Relaxed structures from a DFT study of P on F's site in CaF2 (Fm-3m)

They can include metastable forms and reference structures, such as a clean host or a free molecule. Learned potentials proposed many of the starting structures, and made any amorphous part.

A periodic cell (Ca20F39P, charge +2), relaxed in DD-RSH-CAM:
60
Lattice="-2.7192 5.4383 8.1575 8.1575 5.4383 2.7192 -8.1575 5.4383 -2.7192" pbc="T T T"
F -4.999 6.834 -1.184
P -6.672 6.769 -1.132
Ca -2.598 2.625 -0.027
Ca -0.079 5.526 -0.005
Ca -5.259 4.867 0.148
Ca -2.723 8.198 0.092
F -6.723 6.793 0.539
F -1.45 4.212 1.318
F 1.316 4.288 1.32
F -4.172 6.658 1.317
F -1.34 9.523 1.344
F 1.347 6.774 1.377
F -1.415 6.857 1.428
F 1.475 9.245 1.422
F -4.069 9.495 1.364
F -3.962 3.852 1.499
Ca -0.213 3.135 2.747
Ca 2.729 5.464 2.715
Ca -5.367 8.24 2.74
Ca -2.631 10.901 2.694
Ca -2.773 5.506 2.771
Ca 0.012 8.104 2.759
F 4.175 6.723 4.03
F -4.006 9.508 4.048
F -1.337 9.555 4.041
F 1.331 4.034 4.115
F -4.103 6.836 4.081
F 6.988 6.847 4.096
F -9.499 9.495 4.079
F -6.752 9.547 4.091
F -3.982 12.192 4.087
F -1.229 12.375 4.068
F -1.451 4.238 4.163
F -1.331 6.835 4.181
F 1.413 6.769 4.183
F 1.361 9.492 4.175
Ca -2.697 8.15 5.446
Ca -5.32 10.768 5.37
Ca -0.095 10.889 5.402
Ca -2.736 13.606 5.426
Ca 2.766 8.075 5.541
Ca 0.022 5.49 5.552
F 1.307 12.301 6.503
F -1.394 9.607 6.711
F 1.379 9.652 6.744
F -4.03 6.703 6.777
F -6.645 9.495 6.796
F -4.017 9.462 6.782
F 4.057 9.513 6.83
F -4.364 12.196 6.84
F -1.466 12.247 6.781
F -1.297 6.835 6.999
F 1.425 6.882 7.017
Ca 0.005 8.514 7.988
Ca -2.785 16.118 8.047
Ca 2.745 10.877 8.127
Ca 0.005 13.526 8.096
F 1.386 12.214 9.417
F 4.042 9.425 9.499
F 1.374 9.457 9.51

A periodic cell (Ca20F39P, charge +5, atomic moments summing to 0.8 μB), relaxed in r2SCAN:
60
Lattice="-2.7192 5.4383 8.1575 8.1575 5.4383 2.7192 -8.1575 5.4383 -2.7192" pbc="T T T"
F -6.816 5.227 -1.363
F -4.245 6.787 -1.362
Ca -2.787 2.717 -0.083
Ca -2.854 8.09 -0.064
Ca -0.084 5.479 0.01
Ca -4.938 5.331 0.101
F -6.839 6.808 0.318
F 1.309 6.983 1.345
F -0.339 1.382 1.379
F -1.487 4.118 1.381
F 1.365 4.124 1.372
F -1.487 6.885 1.427
F -3.958 9.47 1.37
F -4.093 3.933 1.478
F -4.162 6.797 1.473
F -0.881 9.908 1.549
P 0.234 11.139 2.458
Ca 2.81 5.475 2.708
Ca -0.068 3.314 2.827
Ca -5.362 8.217 2.821
Ca -2.805 5.447 2.869
Ca -0.112 7.871 2.869
Ca -2.868 10.719 2.851
F 1.118 9.923 3.576
F -1.019 12.128 3.736
F 4.353 6.713 4.095
F 1.461 6.874 4.123
F -1.391 9.423 4.1
F -6.776 9.466 4.118
F 1.46 4.13 4.166
F -1.376 6.693 4.243
F -4.116 6.795 4.168
F -9.485 9.402 4.174
F -4.1 9.479 4.176
F -3.934 12.146 4.163
F -1.441 4.099 4.285
Ca -2.779 8.146 5.525
Ca -5.458 10.828 5.478
Ca -2.814 13.563 5.532
Ca 0.088 5.452 5.585
Ca 2.879 7.991 5.564
Ca -0.181 10.719 5.591
F 1.317 12.157 6.484
F 1.353 9.441 6.583
F -1.44 12.166 6.704
F -4.187 6.797 6.826
F -6.912 9.404 6.759
F -4.19 12.207 6.849
F -1.312 6.81 6.935
F 1.443 6.779 6.864
F -4.143 9.512 6.858
F -1.446 9.474 6.883
F 4.055 9.465 6.875
Ca -2.795 5.365 7.611
Ca 0.072 13.427 8.003
Ca 0.073 8.236 8.087
Ca 2.629 10.835 8.063
F 1.336 12.191 9.422
F 3.936 9.424 9.527
F 1.325 9.516 9.467

A periodic cell (Ca20F39P, charge +3, atomic moments summing to 0.6 μB), relaxed in r2SCAN:
60
Lattice="-2.7192 5.4383 8.1575 8.1575 5.4383 2.7192 -8.1575 5.4383 -2.7192" pbc="T T T"
F -4.399 6.725 -1.352
F -4.06 4.002 -1.326
Ca -2.891 8.026 -0.073
Ca -2.59 2.718 -0.027
Ca -5.259 5.206 0.111
F -0.577 1.901 0.901
F 1.484 4.097 1.282
F 1.364 6.792 1.318
F -6.977 6.859 1.251
F -4.039 9.398 1.349
F 1.303 9.57 1.326
F -3.942 3.976 1.426
F -1.327 4.404 1.373
F -4.169 6.699 1.371
F -1.418 7.163 1.419
F -1.185 10.334 1.593
P -0.018 11.133 2.575
Ca 0.043 3.213 2.665
Ca 2.838 5.465 2.672
Ca -5.496 8.088 2.735
Ca -2.726 5.508 2.785
Ca 0.112 8.005 2.832
Ca -3.105 10.684 2.859
F -1.219 12.078 3.294
F -9.486 9.488 4.041
F -1.378 4.013 4.136
F 1.463 4.15 4.089
F 4.309 6.729 4.09
F -4.077 6.806 4.061
F -1.28 6.756 4.15
F 1.518 6.767 4.094
F -6.825 9.476 4.094
F -1.446 9.519 4.055
F -4.236 9.409 4.174
F 1.465 9.434 4.155
F -3.973 12.205 4.177
Ca 0.1 5.437 5.477
Ca -2.72 8.139 5.456
Ca 2.852 8.11 5.488
Ca 0.066 10.741 5.547
Ca -5.508 10.818 5.501
Ca -2.821 13.659 5.538
F -1.383 12.212 6.566
F -4.072 6.749 6.686
F 1.47 6.786 6.817
F -4.037 9.521 6.804
F -1.332 9.508 6.778
F 1.439 9.484 6.783
F -4.202 12.212 6.824
F 1.334 12.175 6.763
F -1.239 6.822 6.852
F 4.101 9.531 6.87
Ca -2.654 5.459 7.821
Ca 0.099 8.231 8.061
Ca -2.7 10.938 8.067
Ca 2.716 10.883 8.145
Ca 0.016 13.556 8.126
F 1.398 9.495 9.481
F 1.398 12.247 9.504
F 4.039 9.465 9.683

A periodic cell (Ca20F39P, charge -1, atomic moments summing to 0.5 μB), relaxed in r2SCAN:
60
Lattice="-2.7192 5.4383 8.1575 8.1575 5.4383 2.7192 -8.1575 5.4383 -2.7192" pbc="T T T"
P -6.803 6.789 -1.357
F -4.034 4.034 -1.318
Ca -2.667 2.682 0.014
Ca 0.003 5.446 0.004
Ca -2.776 8.12 -0.009
Ca -5.362 5.289 0.125
F -1.381 6.79 1.314
F -1.412 9.471 1.326
F -4.008 3.989 1.431
F -1.374 4.103 1.386
F 1.353 4.304 1.367
F -4.079 6.764 1.399
F 1.359 6.794 1.362
F 4.097 6.791 1.409
F 1.352 9.293 1.357
F -4.092 9.498 1.361
F -6.812 6.84 1.631
Ca 2.712 5.447 2.72
Ca -2.72 5.455 2.728
Ca -0.009 8.147 2.697
Ca -5.442 8.172 2.75
Ca -2.712 10.873 2.704
Ca -0.055 2.871 2.853
F -1.373 6.821 3.972
F -9.521 9.476 4.049
F 1.363 4.136 4.141
F -4.082 6.806 4.082
F 1.347 6.808 4.086
F 4.043 6.772 4.097
F 6.685 6.768 4.076
F -6.802 9.537 4.11
F -4.081 9.532 4.082
F -1.359 9.54 4.056
F 1.358 9.475 4.11
F -4.08 12.221 4.081
F -1.396 12.272 4.087
F -1.423 4.16 4.155
Ca 2.736 8.131 5.445
Ca -2.72 8.172 5.413
Ca -0.01 10.912 5.42
Ca -2.738 13.569 5.436
Ca 0.008 5.471 5.462
Ca -5.45 10.873 5.459
F -1.34 6.848 6.527
F -1.364 9.576 6.743
F 1.421 9.598 6.723
F -4.08 6.762 6.764
F 1.395 6.831 6.794
F -4.07 9.497 6.8
F 4.078 9.517 6.801
F -6.691 12.209 6.803
F -4.046 12.209 6.785
F -1.351 12.247 6.795
F 1.367 12.258 6.91
Ca 0.056 8.305 8.025
Ca -2.803 16.159 8.041
Ca 2.716 10.893 8.153
Ca 0.004 13.586 8.184
F 4.001 9.426 9.45
F 1.367 9.545 9.495
